Relaxed structures: Sn4S5Te3

A uniaxial stress strained Sn4S5Te3 along [1-100]. Positive strain is tensile. Indices refer to the conventional cell of the ordered crystal (P3m1). The atoms and the rest of the lattice relaxed, so that the only stress is the imposed one.

Sn4S5Te3 (P3m1), relaxed in rev-vdW-DF2 (VASP):
{"group": "P3m1", "cell": {"a": 3.833, "c": 24.658}, "sites": [["S", "1a", 0, 0, 0.2707], ["S", "1a", 0, 0, 0.5002], ["S", "1a", 0, 0, 0.7276], ["S", "1b", "1/3", "2/3", 0.6167], ["S", "1c", "2/3", "1/3", 0.3876], ["Sn", "1b", "1/3", "2/3", 0.3299], ["Sn", "1b", "1/3", "2/3", 0.7859], ["Sn", "1c", "2/3", "1/3", 0.0695], ["Sn", "1c", "2/3", "1/3", 0.5585], ["Te", "1a", 0, 0, 0.9911], ["Te", "1b", "1/3", "2/3", 0.1467], ["Te", "1c", "2/3", "1/3", 0.8654]]}

Sn4S5Te3 (P3m1), -2% uniaxial strain along [1-100], relaxed in r2SCAN+D3(BJ) (VASP):
{"group": "Cm", "cell": {"a": 6.482, "b": 3.854, "c": 25.084, "beta": 90.18}, "sites": [["S", "2a", 0.0044, 0, 0.498], ["S", "2a", 0.1621, 0.5, 0.615], ["S", "2a", 0.3371, 0, 0.3853], ["S", "2a", 0.4918, 0.5, 0.2694], ["S", "2a", 0.4966, 0.5, 0.728], ["Sn", "2a", 0.1707, 0.5, 0.4415], ["Sn", "2a", 0.1731, 0.5, 0.9303], ["Sn", "2a", 0.3255, 0, 0.2128], ["Sn", "2a", 0.3291, 0, 0.671], ["Te", "2a", 0.0109, 0, 0.0053], ["Te", "2a", 0.1631, 0.5, 0.1375], ["Te", "2a", 0.3355, 0, 0.8559]]}

Sn4S5Te3 (P3m1), -2% uniaxial strain along [1-100], relaxed in rev-vdW-DF2 (VASP):
{"group": "Cm", "cell": {"a": 6.506, "b": 3.862, "c": 24.813, "beta": 90.04}, "sites": [["S", "2a", 0.0041, 0, 0.4997], ["S", "2a", 0.1633, 0.5, 0.6125], ["S", "2a", 0.3368, 0, 0.3832], ["S", "2a", 0.4929, 0.5, 0.2722], ["S", "2a", 0.4963, 0.5, 0.7293], ["Sn", "2a", 0.1704, 0.5, 0.4414], ["Sn", "2a", 0.1707, 0.5, 0.9306], ["Sn", "2a", 0.3282, 0, 0.2141], ["Sn", "2a", 0.3296, 0, 0.6702], ["Te", "2a", 0.0095, 0, 0.0093], ["Te", "2a", 0.1657, 0.5, 0.1343], ["Te", "2a", 0.3325, 0, 0.8531]]}

Sn4S5Te3 (P3m1), -1% uniaxial strain along [1-100], relaxed in r2SCAN+D3(BJ) (VASP):
{"group": "Cm", "cell": {"a": 6.549, "b": 3.837, "c": 25.029, "beta": 90.12}, "sites": [["S", "2a", 0.0019, 0, 0.498], ["S", "2a", 0.1648, 0.5, 0.615], ["S", "2a", 0.3349, 0, 0.3854], ["S", "2a", 0.4971, 0.5, 0.2693], ["S", "2a", 0.499, 0.5, 0.7279], ["Sn", "2a", 0.1684, 0.5, 0.4416], ["Sn", "2a", 0.1687, 0.5, 0.9303], ["Sn", "2a", 0.3302, 0, 0.2127], ["Sn", "2a", 0.3318, 0, 0.6709], ["Te", "2a", 0.0043, 0, 0.0053], ["Te", "2a", 0.1655, 0.5, 0.1376], ["Te", "2a", 0.3334, 0, 0.8559]]}

Sn4S5Te3 (P3m1), -1% uniaxial strain along [1-100], relaxed in rev-vdW-DF2 (VASP):
{"group": "Cm", "cell": {"a": 6.572, "b": 3.848, "c": 24.73, "beta": 90.03}, "sites": [["S", "2a", 0.0019, 0, 0.4997], ["S", "2a", 0.1652, 0.5, 0.6124], ["S", "2a", 0.335, 0, 0.3832], ["S", "2a", 0.4965, 0.5, 0.2724], ["S", "2a", 0.4987, 0.5, 0.7293], ["Sn", "2a", 0.1684, 0.5, 0.4414], ["Sn", "2a", 0.1685, 0.5, 0.9305], ["Sn", "2a", 0.3306, 0, 0.2142], ["Sn", "2a", 0.3318, 0, 0.6701], ["Te", "2a", 0.0051, 0, 0.0091], ["Te", "2a", 0.1658, 0.5, 0.1346], ["Te", "2a", 0.3325, 0, 0.8532]]}

Sn4S5Te3 (P3m1), +1% uniaxial strain along [1-100], relaxed in r2SCAN+D3(BJ) (VASP):
{"group": "Cm", "cell": {"a": 6.681, "b": 3.803, "c": 24.907, "beta": 90.09}, "sites": [["S", "2a", 0.0007, 0, 0.4981], ["S", "2a", 0.1675, 0.5, 0.3855], ["S", "2a", 0.3314, 0, 0.6149], ["S", "2a", 0.4965, 0.5, 0.2692], ["S", "2a", 0.4993, 0.5, 0.7277], ["Sn", "2a", 0.1625, 0.5, 0.2126], ["Sn", "2a", 0.1652, 0.5, 0.6708], ["Sn", "2a", 0.3341, 0, 0.4417], ["Sn", "2a", 0.337, 0, 0.9304], ["Te", "2a", 0.0056, 0, 0.0054], ["Te", "2a", 0.1683, 0.5, 0.856], ["Te", "2a", 0.3317, 0, 0.1378]]}

Sn4S5Te3 (P3m1), +1% uniaxial strain along [1-100], relaxed in rev-vdW-DF2 (VASP):
{"group": "Cm", "cell": {"a": 6.705, "b": 3.817, "c": 24.583, "beta": 90.07}, "sites": [["S", "2a", 0.0014, 0, 0.4998], ["S", "2a", 0.1679, 0.5, 0.3832], ["S", "2a", 0.3321, 0, 0.6123], ["S", "2a", 0.4971, 0.5, 0.2724], ["S", "2a", 0.4994, 0.5, 0.7293], ["Sn", "2a", 0.1643, 0.5, 0.2141], ["Sn", "2a", 0.1656, 0.5, 0.67], ["Sn", "2a", 0.3346, 0, 0.4414], ["Sn", "2a", 0.3349, 0, 0.9305], ["Te", "2a", 0.0044, 0, 0.009], ["Te", "2a", 0.166, 0.5, 0.8533], ["Te", "2a", 0.3323, 0, 0.1346]]}

Sn4S5Te3 (P3m1), +2% uniaxial strain along [1-100], relaxed in r2SCAN+D3(BJ) (VASP):
{"group": "Cm", "cell": {"a": 6.747, "b": 3.791, "c": 24.844, "beta": 90.03}, "sites": [["S", "2a", 0.0017, 0, 0.498], ["S", "2a", 0.1698, 0.5, 0.3855], ["S", "2a", 0.3296, 0, 0.6149], ["S", "2a", 0.495, 0.5, 0.2693], ["S", "2a", 0.4979, 0.5, 0.7277], ["Sn", "2a", 0.1604, 0.5, 0.2126], ["Sn", "2a", 0.1635, 0.5, 0.6707], ["Sn", "2a", 0.3358, 0, 0.4416], ["Sn", "2a", 0.338, 0, 0.9304], ["Te", "2a", 0.008, 0, 0.0054], ["Te", "2a", 0.1679, 0.5, 0.856], ["Te", "2a", 0.3322, 0, 0.1378]]}

Sn4S5Te3 (P3m1), +2% uniaxial strain along [1-100], relaxed in rev-vdW-DF2 (VASP):
{"group": "Cm", "cell": {"a": 6.772, "b": 3.803, "c": 24.483, "beta": 90.16}, "sites": [["S", "2a", 0.0027, 0, 0.4998], ["S", "2a", 0.1689, 0.5, 0.3831], ["S", "2a", 0.3305, 0, 0.6122], ["S", "2a", 0.4924, 0.5, 0.2723], ["S", "2a", 0.4989, 0.5, 0.7293], ["Sn", "2a", 0.1594, 0.5, 0.2139], ["Sn", "2a", 0.1644, 0.5, 0.6699], ["Sn", "2a", 0.3357, 0, 0.4413], ["Sn", "2a", 0.3389, 0, 0.9308], ["Te", "2a", 0.0104, 0, 0.0096], ["Te", "2a", 0.168, 0.5, 0.8535], ["Te", "2a", 0.3298, 0, 0.1344]]}

Sn4S5Te3 (P3m1), +2% uniaxial strain along [1-100], other dimensions held, relaxed in r2SCAN+D3(BJ) (VASP):
{"group": "Cm", "cell": {"a": 6.747, "b": 3.819, "c": 24.973, "beta": 90.0}, "sites": [["S", "2a", 0.0006, 0, 0.4975], ["S", "2a", 0.1686, 0.5, 0.3859], ["S", "2a", 0.3307, 0, 0.6153], ["S", "2a", 0.4958, 0.5, 0.2689], ["S", "2a", 0.4986, 0.5, 0.7272], ["Sn", "2a", 0.1615, 0.5, 0.2126], ["Sn", "2a", 0.1645, 0.5, 0.6707], ["Sn", "2a", 0.3346, 0, 0.4416], ["Sn", "2a", 0.3376, 0, 0.9304], ["Te", "2a", 0.0067, 0, 0.0049], ["Te", "2a", 0.1686, 0.5, 0.8565], ["Te", "2a", 0.3321, 0, 0.1385]]}

Sn4S5Te3 (P3m1), +2% uniaxial strain along [1-100], other dimensions held, relaxed in rev-vdW-DF2 (VASP):
{"group": "Cm", "cell": {"a": 6.772, "b": 3.833, "c": 24.657, "beta": 90.0}, "sites": [["S", "2a", 0.0012, 0, 0.4992], ["S", "2a", 0.1685, 0.5, 0.3837], ["S", "2a", 0.3317, 0, 0.6128], ["S", "2a", 0.4957, 0.5, 0.2717], ["S", "2a", 0.4991, 0.5, 0.7287], ["Sn", "2a", 0.163, 0.5, 0.2138], ["Sn", "2a", 0.1653, 0.5, 0.67], ["Sn", "2a", 0.3347, 0, 0.4414], ["Sn", "2a", 0.3361, 0, 0.9308], ["Te", "2a", 0.0056, 0, 0.0086], ["Te", "2a", 0.1671, 0.5, 0.8541], ["Te", "2a", 0.332, 0, 0.1351]]}
